Crystal record: Lu5Ni2Sb (I4/mcm)

The starting structure is Materials Project mp-1210754.

Method
VASP relaxed the atoms and the lattice in PBE, with PBE PAW potentials (Ni_pv, Sb, Lu_3), a 520 eV cutoff, Gaussian smearing of 0.1 eV and 5×5×5 k-points along the computed cell's own vectors. The spins are collinear and spin–orbit coupling is left out, so no moment has an orbital part. An atom's moment is the part within a sphere round it, so the atoms' moments needn't add up to the cell's.

Computing times, on virtual CPUs of a shared server
Method | k-points | Work | Runs | Total CPU time
PBE (VASP) | 5×5×5 | 1 cell of 16 atoms, relaxed | 5 | 4.7 h
A total includes any relaxation, mostly from another method's geometry, and further runs for band edges, spin states, other properties or references, whose cells and meshes can differ.

The PBE formation energy is against the pure elements, each relaxed by the same method, and has no fitted corrections. In a test on known compounds, such values lay typically 0.05 eV per atom from measured enthalpies, and over 0.18 in one case of ten. It doesn't show whether the crystal is stable against other compounds.

Structure
The crystal is tetragonal (I4/mcm). Its 16-atom cell in extended XYZ format, in Å:
16
Lattice="-3.7174 3.7174 6.5862 3.7174 -3.7174 6.5862 3.7174 3.7174 -6.5862" pbc="T T T"
Ni 4.697 0.979 0
Ni -0.979 2.738 6.586
Ni 2.738 0.979 6.586
Ni 0.979 2.738 0
Sb 0 0 3.293
Sb 0 0 9.879
Lu 0 0 0
Lu 0 0 6.586
Lu 1.166 4.884 1.799
Lu 2.551 -1.166 4.787
Lu 2.551 -1.166 8.385
Lu 2.551 1.166 1.799
Lu 2.551 1.166 -1.799
Lu 1.166 4.884 -1.799
Lu 1.166 2.551 4.787
Lu 1.166 2.551 8.385

Spin moments in μB, in the same order of atoms:
PBE: 0.00 0.00 0.00 0.00 0.00 0.00 0.00 0.00 0.00 0.00 0.00 0.00 0.00 0.00 0.00 0.00

Results
Net spin moment of the 16-atom cell: PBE gives 0.00 μB
Formation energy: PBE gives −0.565 eV/atom
Volume: PBE gives 22.75 Å³ per atom

In PBE the state given has no atom with a moment of 0.1 μB or more, and no gap or one of under 0.1 eV. Its spins started with sizes of 1.5 μB on Ni. The crystal was first relaxed from a start with parallel spins, and two other patterns of signs were then tried at that geometry. Both ended with much the same moments as the first. An order that wasn't tried may lie lower. The relaxation kept the symmetry of the atoms and their starting spins. Any distortions of under 0.02 Å were then averaged out.